Relaxed structures: NpGa3

A uniaxial stress strained NpGa3 along [110]. Positive strain is tensile. The atoms and the rest of the lattice relaxed, so that the only stress is the imposed one.

NpGa3 (P4/mmm), +0.75% uniaxial strain along [110], spin-polarized, not the ground state, relaxed in PBEsol:
{"group": "Cmmm", "cell": {"a": 5.908, "b": 5.958, "c": 4.206}, "sites": [["Ga", "2b", 0, 0.5, 0], ["Ga", "4f", 0.25, 0.25, 0.5], ["Np", "2a", 0, 0, 0]]}

NpGa3 (P4/mmm), +1.5% uniaxial strain along [110], spin-polarized, not the ground state, relaxed in PBEsol:
{"group": "Cmmm", "cell": {"a": 5.902, "b": 6.002, "c": 4.195}, "sites": [["Ga", "2b", 0, 0.5, 0], ["Ga", "4f", 0.25, 0.25, 0.5], ["Np", "2a", 0, 0, 0]]}

NpGa3 (P4/mmm), +2.25% uniaxial strain along [110], spin-polarized, not the ground state, relaxed in PBEsol:
{"group": "Cmmm", "cell": {"a": 5.897, "b": 6.047, "c": 4.184}, "sites": [["Ga", "2b", 0, 0.5, 0], ["Ga", "4f", 0.25, 0.25, 0.5], ["Np", "2a", 0, 0, 0]]}

NpGa3 (P4/mmm), +2.25% uniaxial strain along [110], other dimensions held, spin-polarized, not the ground state, relaxed in PBEsol:
{"group": "Cmmm", "cell": {"a": 5.914, "b": 6.047, "c": 4.217}, "sites": [["Ga", "2b", 0, 0.5, 0], ["Ga", "4f", 0.25, 0.25, 0.5], ["Np", "2a", 0, 0, 0]]}
